Orthorhombic Sb2Ga3As5 from first principles

This crystal was built from In2Ga3As5 (Imm2; itself made from GaAs by substitution) by replacing In by Sb.

We optimised the atoms and lattice with plane-wave HSE06 in VASP, keeping the symmetry. For comparison we relaxed it with r2SCAN (VASP) and the machine-learned potential PET-OMat-S+D3(BJ).

Computing times, on virtual CPUs of a shared AMD EPYC server
Method | k-points | One run
HSE06 (VASP) | 4×4×4 | 24 min on 16 CPUs
r2SCAN (VASP) | 6×6×6 | 5.2 min on 2 CPUs
revTPSS (VASP) | 6×6×6 | 10 min on 1 CPU
r2SCANh (VASP) | 3×3×3 | 4.7 min on 8 CPUs
G0W0@r2SCAN (VASP) | 3×3×3 | 13 min on 16 CPUs
evGW0@r2SCAN (VASP) | 2×2×2 | 9 min on 8 CPUs
PET-OMat-S+D3(BJ) | n/a | under 1 s on 1 CPU
One run is the wall time to compute the 10-atom cell from scratch, at fixed geometry with those k-points, plus any analysis of its bands, orbitals and charges, which differs between methods. Semilocal runs correct the energies, forces and stresses of HSE06 (VASP) for a coarse k-mesh, and a single run's time leaves them out.

The cell's proportions changed by 27% as it relaxed. A machine-learned potential finds that this structure, once disturbed, distorts and gains at least 5 meV per atom. Spin-orbit coupling is left out of the properties listed below, though the crystal holds Sb. The HSE06 k-mesh is coarse, which can put its gap about 0.05 eV off.

data_Sb2Ga3As5
_symmetry_space_group_name_H-M 'Imm2'
_symmetry_Int_Tables_number 44
_cell_length_a 3.953
_cell_length_b 25.381
_cell_length_c 5.565
_cell_angle_alpha 90
_cell_angle_beta 90
_cell_angle_gamma 90
loop_
_atom_site_label
_atom_site_fract_x
_atom_site_fract_y
_atom_site_fract_z
Ga1 0 0.0822 0.0131
Ga2 0.5 0 0.498
As1 0 0.4209 0.2503
As2 0 0.1683 0.211
As3 0 0 0.2449
Sb1 0 0.3283 0.0291

Band gap (eV): HSE06 gives 1.14, r2SCAN gives 0.77
Formation energy (eV/atom): HSE06 gives −0.220, r2SCAN gives −0.212, PET-OMat-S+D3(BJ) gives −0.066
Volume per atom (Å³): HSE06 gives 27.92, r2SCAN gives 27.70, PET-OMat-S+D3(BJ) gives 26.30
Harmonic-mean electron mass (m_e): r2SCAN gives 0.186

In HSE06 the gap is indirect. The self-consistent evGW0@r2SCAN in the program VASP gives a band gap of 1.12 eV. PBEsol in the program VASP disagrees on the band gap, giving 0.30 eV. SG4 typically makes a semiconductor's gap 1.2 eV too narrow. SG4 in the program VASP disagrees on the band gap, giving 0.31 eV.

At 0 K, PET-OMat-S+D3(BJ) finds it unstable against strain.